Relaxed structures: Ir

Films of Ir with (110) faces were cut to different thicknesses. Each has the bulk's composition, and bare surfaces. The in-plane lattice was held at the bulk's, and all atoms relaxed.

The (110) surface of Ir (Fm-3m), 4.1 Å film, relaxed in PBE (Quantum ESPRESSO):
3
Lattice="2.735 0 0 0 3.8678 0 0 0 15.7379" pbc="T T F"
Ir 1.367 1.934 6.613
Ir 0 0 7.869
Ir 1.367 1.934 9.125

The (110) surface of Ir (Fm-3m), 5.5 Å film, relaxed in PBE (Quantum ESPRESSO):
4
Lattice="2.735 0 0 0 3.8678 0 0 0 17.1069" pbc="T T F"
Ir 1.367 1.934 6.679
Ir 0 0 7.673
Ir 1.367 1.934 9.434
Ir 0 0 10.428

The (110) surface of Ir (Fm-3m), 6.8 Å film, relaxed in PBE (Quantum ESPRESSO):
5
Lattice="2.735 0 0 0 3.8678 0 0 0 18.4758" pbc="T T F"
Ir 1.367 1.934 6.641
Ir 0 0 7.793
Ir 1.367 1.934 9.238
Ir 0 0 10.683
Ir 1.367 1.934 11.835

The (110) surface of Ir (Fm-3m), 8.2 Å film, relaxed in PBE (Quantum ESPRESSO):
6
Lattice="2.735 0 0 0 3.8678 0 0 0 19.8448" pbc="T T F"
Ir 1.367 1.934 6.646
Ir 0 0 7.845
Ir 1.367 1.934 9.255
Ir 0 0 10.59
Ir 1.367 1.934 11.999
Ir 0 0 13.198
